Relaxed structures: Sn4SbP2

In Sn4SbP2, one Sn atom in 16 (6-fold site) was replaced by Al, In or Bi. All runs used one cell of 28 atoms, in which the atoms and the lattice relaxed.

Sn4SbP2 (R-3m), relaxed in r2SCAN:
{"group": "R-3m", "cell": {"a": 4.108, "c": 36.385}, "sites": [["P", "6c", 0, 0, 0.4324], ["Sb", "3a", 0, 0, 0], ["Sn", "6c", 0, 0, 0.1353], ["Sn", "6c", 0, 0, 0.283]]}

Al substituting for Sn (6-fold site) in Sn4SbP2 (R-3m), 1 in 16, relaxed in r2SCAN:
{"group": "R3m", "cell": {"a": 8.159, "c": 36.297}, "sites": [["Al", "3a", 0, 0, 0.7224], ["P", "3a", 0, 0, 0.4322], ["P", "3a", 0, 0, 0.5662], ["P", "9b", 0.0186, 0.5093, 0.429], ["P", "9b", 0.1673, 0.3347, 0.9012], ["Sb", "3a", 0, 0, 0.9992], ["Sb", "9b", 0.177, 0.3541, 0.3357], ["Sn", "3a", 0, 0, 0.1327], ["Sn", "3a", 0, 0, 0.2892], ["Sn", "3a", 0, 0, 0.8652], ["Sn", "9b", 0.0037, 0.5018, 0.8642], ["Sn", "9b", 0.1667, 0.3334, 0.616], ["Sn", "9b", 0.1674, 0.3348, 0.4684], ["Sn", "9b", 0.1681, 0.3362, 0.0498]]}

Al substituting for Sn (6-fold site) in Sn4SbP2 (R-3m), 1 in 16, relaxed in PBEsol:
{"group": "R3m", "cell": {"a": 8.034, "c": 36.253}, "sites": [["Al", "3a", 0, 0, 0.2758], ["P", "3a", 0, 0, 0.4337], ["P", "3a", 0, 0, 0.568], ["P", "9b", 0.0039, 0.502, 0.4313], ["P", "9b", 0.1746, 0.3492, 0.9047], ["Sb", "3a", 0, 0, 0.0009], ["Sb", "9b", 0.0252, 0.5126, 0.9975], ["Sn", "3a", 0, 0, 0.1351], ["Sn", "3a", 0, 0, 0.7123], ["Sn", "3a", 0, 0, 0.8666], ["Sn", "9b", 0.0017, 0.5008, 0.8641], ["Sn", "9b", 0.0031, 0.5016, 0.2822], ["Sn", "9b", 0.1668, 0.3335, 0.0528], ["Sn", "9b", 0.1691, 0.3381, 0.4701]]}

In substituting for Sn (6-fold site) in Sn4SbP2 (R-3m), 1 in 16, relaxed in r2SCAN:
{"group": "R3m", "cell": {"a": 8.186, "c": 36.616}, "sites": [["In", "3a", 0, 0, 0.2808], ["P", "3a", 0, 0, 0.4325], ["P", "3a", 0, 0, 0.568], ["P", "9b", 0.1669, 0.3338, 0.7662], ["P", "9b", 0.1675, 0.3351, 0.9015], ["Sb", "3a", 0, 0, 0.0004], ["Sb", "9b", 0.0023, 0.5011, 0.0004], ["Sn", "3a", 0, 0, 0.1353], ["Sn", "3a", 0, 0, 0.7148], ["Sn", "3a", 0, 0, 0.865], ["Sn", "9b", 0.0001, 0.5, 0.2829], ["Sn", "9b", 0.1667, 0.3335, 0.0502], ["Sn", "9b", 0.167, 0.334, 0.4686], ["Sn", "9b", 0.1671, 0.3342, 0.198]]}

In substituting for Sn (6-fold site) in Sn4SbP2 (R-3m), 1 in 16, relaxed in PBEsol:
{"group": "R3m", "cell": {"a": 8.071, "c": 36.426}, "sites": [["In", "3a", 0, 0, 0.2796], ["P", "3a", 0, 0, 0.4319], ["P", "3a", 0, 0, 0.5683], ["P", "9b", 0.0001, 0.5001, 0.5684], ["P", "9b", 0.0006, 0.5003, 0.4322], ["Sb", "3a", 0, 0, 0.0005], ["Sb", "9b", 0.0027, 0.5014, 0.0001], ["Sn", "3a", 0, 0, 0.1359], ["Sn", "3a", 0, 0, 0.717], ["Sn", "3a", 0, 0, 0.864], ["Sn", "9b", 0.1668, 0.3335, 0.052], ["Sn", "9b", 0.1668, 0.3335, 0.6147], ["Sn", "9b", 0.1668, 0.3337, 0.1973], ["Sn", "9b", 0.167, 0.3339, 0.4695]]}

Bi substituting for Sn (6-fold site) in Sn4SbP2 (R-3m), 1 in 16, relaxed in r2SCAN:
{"group": "R3m", "cell": {"a": 8.259, "c": 36.385}, "sites": [["Bi", "3a", 0, 0, 0.7127], ["P", "3a", 0, 0, 0.4333], ["P", "3a", 0, 0, 0.569], ["P", "9b", 0.0015, 0.5008, 0.5681], ["P", "9b", 0.1688, 0.3376, 0.7675], ["Sb", "3a", 0, 0, 0.001], ["Sb", "9b", 0.0098, 0.5049, 0.9997], ["Sn", "3a", 0, 0, 0.1364], ["Sn", "3a", 0, 0, 0.277], ["Sn", "3a", 0, 0, 0.8642], ["Sn", "9b", 0.0001, 0.5001, 0.7171], ["Sn", "9b", 0.1667, 0.3334, 0.4687], ["Sn", "9b", 0.1684, 0.3368, 0.616], ["Sn", "9b", 0.1687, 0.3374, 0.1984]]}

Bi substituting for Sn (6-fold site) in Sn4SbP2 (R-3m), 1 in 16, relaxed in PBEsol:
{"group": "R3m", "cell": {"a": 8.184, "c": 35.816}, "sites": [["Bi", "3a", 0, 0, 0.2857], ["P", "3a", 0, 0, 0.4306], ["P", "3a", 0, 0, 0.5676], ["P", "9b", 0.0042, 0.5021, 0.5666], ["P", "9b", 0.1681, 0.3361, 0.7654], ["Sb", "3a", 0, 0, 0.999], ["Sb", "9b", 0.1724, 0.3449, 0.3339], ["Sn", "3a", 0, 0, 0.1368], ["Sn", "3a", 0, 0, 0.7234], ["Sn", "3a", 0, 0, 0.8629], ["Sn", "9b", 0.0027, 0.5013, 0.7179], ["Sn", "9b", 0.0041, 0.5021, 0.1355], ["Sn", "9b", 0.1667, 0.3334, 0.1974], ["Sn", "9b", 0.167, 0.3339, 0.6147]]}
